Zr2MoCu (Fm-3m)

Zr2MoCu was derived from Zr2MoRh (Fm-3m) by replacing Rh by Cu.

We optimised the atoms and lattice with plane-wave r2SCAN, keeping the symmetry. For comparison we relaxed it with the hybrid HSE06 and PBEsol.

Computing times, on virtual CPUs of a shared Intel Xeon server
Method | k-points | One run
r2SCAN | 10×10×10 | 37 s on 1 CPU
PBEsol | 10×10×10 | 78 s on 1 CPU
r2SCAN+rVV10+SOC | 10×10×10 | 93 s on 1 CPU
HSE06 | 8×8×8 | 78 s on 4 CPUs
One run is the wall time to compute the 4-atom cell from scratch, at fixed geometry with those k-points, plus any analysis of its bands, orbitals and charges, which differs between methods.

The plasma energy is the unscreened one, from the bands' slopes on the Fermi surface, which was sampled on a fine grid of its own, and not on the k-mesh. It is not the plasmon's energy, which is shifted by transitions between bands. Among metals that have been measured, Drude fits to optical data mostly come within 10% of such values for simple and noble metals. They are up to about 40% lower for transition metals and their compounds, and lower still for strongly correlated ones. The resistivity is only the part that phonons cause in a perfect, ordered crystal, by the Boltzmann equation with harmonic phonons and no thermal expansion. In tests, half of 74 compounds measured 1.1 to 2 times r2SCAN's value, or 1.2 to 2.1 times PBEsol's, in part from their defects. A quarter measured more, carbides often several times as much, and a few about a third less than was computed. HSE06 tends to make a metal's bands too wide and its moments too large, so a GGA is often nearer to measurement.

Cubic, Fm-3m (No. 225), with a = 6.595 Å
Zr 8c (1/4, 1/4, 1/4)
Mo 4a (0, 0, 0)
Cu 4b (0, 0, 1/2)

Formation energy (eV/atom): r2SCAN gives −0.068, HSE06 gives −0.029, PBEsol gives −0.078
Volume per atom (Å³): r2SCAN gives 17.93, HSE06 gives 17.89, PBEsol gives 17.42
Resistivity from phonons at 300 K (mean over directions), in μΩ cm: r2SCAN gives 19.7, PBEsol gives 18.7
Drude plasma energy (mean over directions), in eV: r2SCAN gives 4.74, PBEsol gives 4.93

It has no band gap in r2SCAN, and the states at the Fermi level are mainly Zr d and Mo d. It has none in HSE06 either.

At 0 K, r2SCAN finds no imaginary vibration in a supercell of 256 atoms.